Computed properties of SbAsS3 (Pmn21)

SbAsS3 was derived from Sb2S3 (Pnma) by replacing 50% of the Sb by As in an ordered pattern.

PBE+D3(BJ): plane-wave DFT (VASP), gave the structure
PBE0@PBE: hybrid DFT (GPAW), at the PBE+D3(BJ) geometry
PET-MAD-S 1.6+D3(BJ): machine-learned potential, relaxed for itself

Computing times, on virtual CPUs of a shared server
Method | k-points | One run
PBE+D3(BJ) (VASP) | 2×6×2 | not given
GLLB-SC (GPAW) | 2×6×2 | 5.8 min on 2 CPUs
PBE0@PBE (GPAW) | 1×3×1 | 79 s on 4 CPUs
PET-MAD-S 1.6+D3(BJ) | n/a | under 1 s on 1 CPU
One run is the wall time to compute the 20-atom cell from scratch, at fixed geometry with those k-points, plus any analysis of its bands, orbitals and charges, which differs between methods.

A machine-learned potential finds that this structure, once disturbed, distorts and gains at least 6 meV per atom. The PBE0@PBE k-mesh misses a band edge, which was reached by a step of 0.14 eV along the PBE+D3(BJ) bands. The formation energy's elemental references include the S8 molecule. In PBE+D3(BJ), the conduction edge lies off the points of symmetry and was only roughly located, which at times puts the electron mass 10% or more off.

The crystal is orthorhombic, Pmn21 (No. 31), with a = 3.695 Å, b = 11.137 Å, c = 10.832 Å. Its sites are S 2a (0, 0.1148, 0.5539), 2a (0, 0.6305, 0.9359), 2a (0, 0.3047, 0.8763), 2a (0, 0.7952, 0.6324), 2a (0, 0.4661, 0.2045), 2a (0, 0.9504, 0.3215); As 2a (0, 0.1169, 0.9606), 2a (0, 0.2884, 0.3156); Sb 2a (0, 0.5929, 0.5361), 2a (0, 0.7761, 0.1633).

Method | Band gap (eV) | Formation energy (eV/atom) | Volume per atom (Å³) | Harmonic-mean electron mass (m_e)
PBE+D3(BJ) | 1.02 | −0.277 | 22.29 | 0.403
PBE0@PBE | 2.14 | n/a | n/a | n/a
PET-MAD-S 1.6+D3(BJ) | n/a | −0.282 | 23.56 | n/a

In PBE+D3(BJ) the gap is indirect; the valence edge is mainly S p and Sb s. GLLB-SC in the program GPAW disagrees on the harmonic-mean electron mass, giving 0.553 m_e.

At 0 K, PET-MAD-S 1.6+D3(BJ) finds it unstable, with imaginary vibration at the zone centre (down to 48i cm⁻¹).